Crystal record: TaHf2S4TeSe (Cm)

TaHf2S4TeSe was built from TaMo2S4Se2 (Cm; itself made from MoS2 by substitution) by replacing Mo by Hf, then replacing 50% of the Se by Te in an ordered pattern.

Method
r2SCAN+D3(BJ): meta-GGA DFT (our DFT code), gave the structure
HSE06+D3(BJ): hybrid DFT (our DFT code), relaxed for itself
rVV10: plane-wave DFT (our DFT code), relaxed for itself
HISS: hybrid DFT (our DFT code), at the r2SCAN+D3(BJ) geometry

Computing times, on virtual CPUs of a shared Intel Xeon server
Method | k-points | One run
r2SCAN+D3(BJ) (our DFT code) | 9×5×9 | 3.8 min on 2 CPUs
r2SCAN+D3(BJ) (VASP) | 9×5×9 | not given
rVV10 (our DFT code) | 9×5×9 | 5.3 min on 1 CPU
MS0 (VASP) | 9×5×9 | not given
r2SCAN+rVV10 (our DFT code) | 9×5×9 | 2.9 min on 2 CPUs
HISS (our DFT code) | 9×5×9 | 2.6 min on 16 CPUs
HSE06+D3(BJ) (our DFT code) | 9×5×9 | 3 min on 12 CPUs
One run is the wall time to compute the 9-atom cell from scratch, at fixed geometry with those k-points, plus any analysis of its bands, orbitals and charges, which differs between methods.

The formation energy's elemental references include the S8 molecule. HSE06+D3(BJ) (our DFT code): In tests on layered crystals, this functional made a layer's own lattice about 1% too small, and put the layers about 3% too close. HSE06+D3(BJ) tends to make a metal's bands too wide and its moments too large, so a GGA is often nearer to measurement. HISS tends to make a metal's bands too wide and its moments too large, so a GGA is often nearer to measurement. HISS is a doubly range-separated hybrid on PBE, with exact exchange only at middle range. The density of states is a broadened average over interpolated bands, and can be 20% or more from the value at the Fermi level itself.

Structure
The crystal is monoclinic (Cm). Its primitive cell in extended XYZ format, in Å:
9
Lattice="0 3.5236 0 -2.0331 0 6.4603 9.1923 -1.7618 0.0121" pbc="T T T"
S 5.161 1.762 1.492
S 2.01 0 1.583
S 8.105 0 1.656
S 6.133 0 5.002
Te 3.184 1.762 4.608
Se -0.047 0 4.803
Hf 9.119 1.762 0.092
Hf 3.043 1.762 0.069
Ta 6.219 0 0.101

Properties
Formation energy (eV/atom): r2SCAN+D3(BJ) gives −1.298, HSE06+D3(BJ) gives −1.291, rVV10 gives −1.128
Volume per atom (Å³): r2SCAN+D3(BJ) gives 23.26, HSE06+D3(BJ) gives 21.71, rVV10 gives 23.73
Density of states within 0.4 eV of E_F (states/eV per atom): r2SCAN+D3(BJ) gives 0.45, HSE06+D3(BJ) gives 0.36, rVV10 gives 0.51, HISS gives 0.37

It has no band gap in r2SCAN+D3(BJ), and the states at the Fermi level are mainly Ta d and Hf d. It has none in HISS or HSE06+D3(BJ) either.